Mg2CdZn3S3Se3 (P31m)

Mg2CdZn3S3Se3 was built from MgZnSSe (P3m1; itself made from ZnS by substitution) by replacing 33.3% of the Mg by Cd in an ordered pattern.

How was it computed?
Structure relaxed by PBE in our DFT code. Also run on that structure: the hybrid HSE06 (our DFT code). Relaxed separately: PBE+D3(BJ)+U (VASP; U = 5 eV on Zn d).

Computing times, on virtual CPUs of a shared Intel Xeon (Granite Rapids) server
Method | k-points | One run
PBE (our DFT code) | 4×4×4 | 76 s on 1 CPU
PBE+D3(BJ)+U (VASP) | 4×4×4 | not given
r2SCAN+rVV10 (our DFT code) | 4×4×4 | 57 s on 1 CPU
HSE06 (our DFT code) | 2×2×2 | 1.8 min on 1 CPU
One run is the wall time to compute the 12-atom cell from scratch, at fixed geometry with those k-points, plus any analysis of its bands, orbitals and charges, which differs between methods.

The formation energy's elemental references include the S8 molecule.

What does the calculation predict?
Property | Method and value
Band gap (eV) | PBE gives 1.33, HSE06 gives 2.39, PBE+D3(BJ)+U gives 1.53
Formation energy (eV/atom) | PBE gives −0.882
Volume per atom (Å³) | PBE gives 23.80, PBE+D3(BJ)+U gives 22.61
Mean static permittivity | PBE gives 9.4
Bulk modulus (GPa) | PBE gives 53
Harmonic-mean electron mass (m_e) | PBE gives 0.161, PBE+D3(BJ)+U gives 0.179

In PBE the gap is direct in this ordered cell; the valence edge is mainly Se p; the conduction edge is mainly Zn s and S s.

What is known of its stability?
At 0 K, PBE finds no imaginary vibration at the zone centre.

Where are the atoms?
data_Mg2CdZn3S3Se3
_symmetry_space_group_name_H-M 'P31m'
_symmetry_Int_Tables_number 157
_cell_length_a 7.01
_cell_length_b 7.01
_cell_length_c 6.711
_cell_angle_alpha 90
_cell_angle_beta 90
_cell_angle_gamma 120
loop_
_atom_site_label
_atom_site_fract_x
_atom_site_fract_y
_atom_site_fract_z
Cd1 0 0 0.0121
Mg1 0.3333 0.6667 0.0144
S1 0 0 0.3942
S2 0.3333 0.6667 0.3824
Zn1 0 0.6651 0.4906
Se1 0 0.6564 0.8594